Relaxed structures: PtNi3

The outermost plane of Pt on both faces of a (111) film of PtNi3 was replaced by Al, Mn or Fe. The film has 16 atoms in its cell. They relaxed, at the in-plane lattice that an earlier step gave it.

A (111) film of PtNi3, about 8 Å thick, with Al for the outermost Pt, spin-polarized, relaxed in PBE (VASP):
16
Lattice="5.1668 0 0 -2.5834 4.4745 0 0 0 19.3454" pbc="T T F"
Al 2.583 1.492 6.515
Ni 0 1.457 6.589
Ni -1.322 3.746 6.589
Ni 1.322 3.746 6.589
Ni 1.305 0.753 8.616
Ni 3.862 0.753 8.616
Pt 0 2.983 8.597
Ni 2.583 2.968 8.616
Pt 0 0 10.748
Ni 2.583 0.015 10.729
Ni 1.305 2.23 10.729
Ni 3.862 2.23 10.729
Ni 0 1.526 12.757
Al 2.583 1.492 12.83
Ni -1.262 3.711 12.757
Ni 1.262 3.711 12.757
